Relaxed structures: Ba2BiTaO6

Biaxial strain was applied to Ba2BiTaO6 in the (001) plane. Positive strain is tensile. Indices refer to the conventional cell of the ordered crystal (Pmm2). The atoms and the rest of the lattice relaxed, so that the only stress is the imposed one.

Ba2BiTaO6 (Pmm2), +1.5% biaxial strain in the (001) plane, relaxed in PBE (VASP):
{"group": "Pmm2", "cell": {"a": 4.14, "b": 8.162, "c": 5.436}, "sites": [["Ba", "2g", 0, 0.2551, 0.8575], ["Bi", "1d", 0.5, 0.5, 0.4028], ["O", "1a", 0, 0, 0.4221], ["O", "1b", 0, 0.5, 0.5619], ["O", "1c", 0.5, 0, 0.0454], ["O", "1d", 0.5, 0.5, 0.0003], ["O", "2h", 0.5, 0.2116, 0.5419], ["Ta", "1c", 0.5, 0, 0.3883]]}

Ba2BiTaO6 (Pmm2), +3% biaxial strain in the (001) plane, relaxed in PBE (VASP):
{"group": "Pmm2", "cell": {"a": 4.201, "b": 8.282, "c": 5.285}, "sites": [["Ba", "2g", 0, 0.256, 0.8569], ["Bi", "1d", 0.5, 0.5, 0.4054], ["O", "1a", 0, 0, 0.4345], ["O", "1b", 0, 0.5, 0.5541], ["O", "1c", 0.5, 0, 0.0432], ["O", "1d", 0.5, 0.5, 0.9939], ["O", "2h", 0.5, 0.2121, 0.5404], ["Ta", "1c", 0.5, 0, 0.3939]]}

Ba2BiTaO6 (Pmm2), +4.5% biaxial strain in the (001) plane, relaxed in PBE (VASP):
{"group": "Pmm2", "cell": {"a": 4.262, "b": 8.403, "c": 5.108}, "sites": [["Ba", "2g", 0, 0.257, 0.8598], ["Bi", "1d", 0.5, 0.5, 0.4107], ["O", "1a", 0, 0, 0.4445], ["O", "1b", 0, 0.5, 0.5453], ["O", "1c", 0.5, 0, 0.0382], ["O", "1d", 0.5, 0.5, 0.9857], ["O", "2h", 0.5, 0.2125, 0.5381], ["Ta", "1c", 0.5, 0, 0.3994]]}

Ba2BiTaO6 (Pmm2), +4.5% biaxial strain in the (001) plane, other dimensions held, relaxed in PBE (VASP):
{"group": "Pmm2", "cell": {"a": 4.262, "b": 8.403, "c": 5.572}, "sites": [["Ba", "2g", 0, 0.2569, 0.8297], ["Bi", "1d", 0.5, 0.5, 0.3926], ["O", "1a", 0, 0, 0.4544], ["O", "1b", 0, 0.5, 0.5439], ["O", "1c", 0.5, 0, 0.0714], ["O", "1d", 0.5, 0.5, 0.0074], ["O", "2h", 0.5, 0.2098, 0.544], ["Ta", "1c", 0.5, 0, 0.4024]]}
